Relaxed structures: PtSe2

The amount of In in a sheet of PtSe2 was varied, by putting it in place of one Pt atom in cells of 36, 21 and 12 atoms. In each cell the atoms and the in-plane lattice relaxed.

In substituting for Pt in a sheet of PtSe2, 8.33% In, spin-polarized, relaxed in PBEsol (VASP):
36
Lattice="0 12.8606 0 -11.1376 -6.4303 0 0 0 16.043" pbc="T T F"
Se -9.108 -5.259 6.638
Se -2.029 1.172 6.638
Se 0 10.517 6.638
Se -7.415 -2.14 6.725
Se -3.717 -2.146 6.728
Se -9.284 1.062 6.725
Se -5.576 1.079 6.725
Se -7.42 4.284 6.728
Se -3.722 4.29 6.725
Se 0 4.292 6.728
Se -5.561 7.509 6.725
Se -1.854 7.492 6.725
Pt -9.268 -3.192 8.021
Pt -5.569 -3.215 8.021
Pt -7.425 0 8.021
Pt -3.739 0 8.021
In 0 0 8.021
Pt -9.268 3.192 8.021
Pt -5.569 3.215 8.021
Pt -1.87 3.238 8.021
Pt -7.398 6.43 8.021
Pt -3.713 6.43 8.021
Pt 0 6.43 8.021
Pt -1.87 9.622 8.021
Se -7.42 -4.284 9.315
Se -9.284 -1.062 9.318
Se -5.576 -1.079 9.318
Se -7.415 2.14 9.318
Se -3.717 2.146 9.315
Se -5.561 5.352 9.318
Se -1.854 5.368 9.318
Se -3.722 8.571 9.318
Se 0 8.568 9.315
Se -2.029 -1.172 9.405
Se 0 2.343 9.405
Se -9.108 5.259 9.405

In substituting for Pt in a sheet of PtSe2, 14.3% In, spin-polarized, relaxed in PBEsol (VASP):
21
Lattice="-9.2787 3.2142 0 1.8557 -9.6427 0 0 0 16.043" pbc="T T F"
Se -0.171 -8.471 6.626
Se -5.395 -5.26 6.626
Se -0.002 -2.341 6.626
Se -1.856 -5.357 6.711
Se -7.422 -2.144 6.721
Se -3.711 -2.141 6.721
Se -5.569 1.071 6.721
Pt -3.692 -6.429 8.019
Pt -0.01 -6.411 8.019
Pt -5.557 -3.197 8.024
Pt -1.866 -3.231 8.019
Pt -7.413 -0.017 8.024
Pt -3.731 0 8.024
In 0 0 8.021
Se -1.854 -7.499 9.322
Se -3.712 -4.287 9.322
Se -0.001 -4.284 9.322
Se -5.567 -1.071 9.332
Se -7.421 -4.088 9.417
Se -2.028 -1.169 9.417
Se -7.252 2.043 9.417

In substituting for Pt in a sheet of PtSe2, 25% In, relaxed in PBEsol (VASP):
12
Lattice="7.4659 0 0 -3.7329 6.4656 0 0 0 16.043" pbc="T T F"
Se 2.018 1.165 6.633
Se 5.448 1.165 6.633
Se 3.733 4.136 6.633
Se 0 4.31 6.734
In 0 0 8.021
Pt 3.733 0 8.021
Pt -1.866 3.233 8.021
Pt 1.866 3.233 8.021
Se 3.733 2.155 9.309
Se 0 2.33 9.409
Se -1.715 5.301 9.409
Se 1.715 5.301 9.409
